Relaxed structures: TiRuFeGe

One point defect at a time was put into TiRuFeGe: Ti vacancy; Ge vacancy. The perfect cell has 32 atoms. Its lattice was held, and the atoms relaxed.

TiRuFeGe (F-43m), relaxed in SOGGA (VASP):
{"group": "F-43m", "cell": {"a": 5.866}, "sites": [["Fe", "4d", 0.25, 0.25, 0.75], ["Ge", "4b", 0, 0, 0.5], ["Ru", "4c", 0.25, 0.25, 0.25], ["Ti", "4a", 0, 0, 0]]}

A neutral Ti vacancy in TiRuFeGe (F-43m), 32-atom cell, spin-polarized, relaxed in r2SCAN (our DFT code) (doubtful):
{"group": "F-43m", "cell": {"a": 11.814}, "sites": [["Fe", "16e", 0.119, 0.119, 0.119], ["Fe", "16e", 0.124, 0.124, 0.624], ["Ge", "4c", 0.25, 0.25, 0.25], ["Ge", "4d", 0.25, 0.25, 0.75], ["Ge", "24f", 0, 0, 0.2496], ["Ru", "16e", 0.1253, 0.1253, 0.8747], ["Ru", "16e", 0.1256, 0.1256, 0.3744], ["Ti", "4b", 0, 0, 0.5], ["Ti", "24g", 0.0019, 0.25, 0.75]]}

A neutral Ti vacancy in TiRuFeGe (F-43m), 32-atom cell, spin-polarized, relaxed in PBEsol (our DFT code) (doubtful):
{"group": "F-43m", "cell": {"a": 11.761}, "sites": [["Fe", "16e", 0.1242, 0.1242, 0.1242], ["Fe", "16e", 0.1242, 0.1242, 0.6242], ["Ge", "4c", 0.25, 0.25, 0.25], ["Ge", "4d", 0.25, 0.25, 0.75], ["Ge", "24f", 0, 0, 0.2474], ["Ru", "16e", 0.1241, 0.1241, 0.8759], ["Ru", "16e", 0.1248, 0.1248, 0.3752], ["Ti", "4b", 0, 0, 0.5], ["Ti", "24g", 0.0006, 0.25, 0.75]]}

A neutral Ti vacancy in TiRuFeGe (F-43m), 32-atom cell, spin-polarized, relaxed in SOGGA (VASP) (doubtful):
{"group": "F-43m", "cell": {"a": 11.733}, "sites": [["Fe", "16e", 0.1239, 0.1239, 0.1239], ["Fe", "16e", 0.1242, 0.1242, 0.6242], ["Ge", "4c", 0.25, 0.25, 0.25], ["Ge", "4d", 0.25, 0.25, 0.75], ["Ge", "24f", 0, 0, 0.2476], ["Ru", "16e", 0.1239, 0.1239, 0.8761], ["Ru", "16e", 0.1248, 0.1248, 0.3752], ["Ti", "4b", 0, 0, 0.5], ["Ti", "24g", 0.0007, 0.25, 0.75]]}

A neutral Ti vacancy in TiRuFeGe (F-43m), 32-atom cell, spin-polarized, relaxed in r2SCAN+rVV10 (our DFT code) (doubtful):
{"group": "F-43m", "cell": {"a": 11.783}, "sites": [["Fe", "16e", 0.1191, 0.1191, 0.1191], ["Fe", "16e", 0.124, 0.124, 0.624], ["Ge", "4c", 0.25, 0.25, 0.25], ["Ge", "4d", 0.25, 0.25, 0.75], ["Ge", "24f", 0, 0, 0.2495], ["Ru", "16e", 0.1251, 0.1251, 0.8749], ["Ru", "16e", 0.1256, 0.1256, 0.3744], ["Ti", "4b", 0, 0, 0.5], ["Ti", "24g", 0.0018, 0.25, 0.75]]}

A neutral Ge vacancy in TiRuFeGe (F-43m), 32-atom cell, spin-polarized, relaxed in r2SCAN (our DFT code) (doubtful):
{"group": "F-43m", "cell": {"a": 11.814}, "sites": [["Fe", "16e", 0.1257, 0.1257, 0.1257], ["Fe", "16e", 0.1285, 0.1285, 0.6285], ["Ge", "4c", 0.25, 0.25, 0.25], ["Ge", "24f", 0, 0, 0.2473], ["Ru", "16e", 0.1234, 0.1234, 0.3766], ["Ru", "16e", 0.1267, 0.1267, 0.8733], ["Ti", "4a", 0, 0, 0], ["Ti", "4b", 0, 0, 0.5], ["Ti", "24g", 0.0005, 0.25, 0.75]]}

A neutral Ge vacancy in TiRuFeGe (F-43m), 32-atom cell, spin-polarized, relaxed in PBEsol (our DFT code) (doubtful):
{"group": "F-43m", "cell": {"a": 11.761}, "sites": [["Fe", "16e", 0.1253, 0.1253, 0.1253], ["Fe", "16e", 0.1254, 0.1254, 0.6254], ["Ge", "4c", 0.25, 0.25, 0.25], ["Ge", "24f", 0, 0, 0.2492], ["Ru", "16e", 0.1249, 0.1249, 0.3751], ["Ru", "16e", 0.1269, 0.1269, 0.8731], ["Ti", "4a", 0, 0, 0], ["Ti", "4b", 0, 0, 0.5], ["Ti", "24g", 0.0032, 0.25, 0.75]]}

A neutral Ge vacancy in TiRuFeGe (F-43m), 32-atom cell, spin-polarized, relaxed in SOGGA (VASP) (doubtful):
{"group": "F-43m", "cell": {"a": 11.733}, "sites": [["Fe", "16e", 0.1253, 0.1253, 0.1253], ["Fe", "16e", 0.1255, 0.1255, 0.6255], ["Ge", "4c", 0.25, 0.25, 0.25], ["Ge", "24f", 0, 0, 0.2492], ["Ru", "16e", 0.1249, 0.1249, 0.3751], ["Ru", "16e", 0.127, 0.127, 0.873], ["Ti", "4a", 0, 0, 0], ["Ti", "4b", 0, 0, 0.5], ["Ti", "24g", 0.0031, 0.25, 0.75]]}

A neutral Ge vacancy in TiRuFeGe (F-43m), 32-atom cell, spin-polarized, relaxed in r2SCAN+rVV10 (our DFT code) (doubtful):
{"group": "F-43m", "cell": {"a": 11.783}, "sites": [["Fe", "16e", 0.1257, 0.1257, 0.1257], ["Fe", "16e", 0.1285, 0.1285, 0.6285], ["Ge", "4c", 0.25, 0.25, 0.25], ["Ge", "24f", 0, 0, 0.2473], ["Ru", "16e", 0.1235, 0.1235, 0.3765], ["Ru", "16e", 0.1268, 0.1268, 0.8732], ["Ti", "4a", 0, 0, 0], ["Ti", "4b", 0, 0, 0.5], ["Ti", "24g", 0.0006, 0.25, 0.75]]}
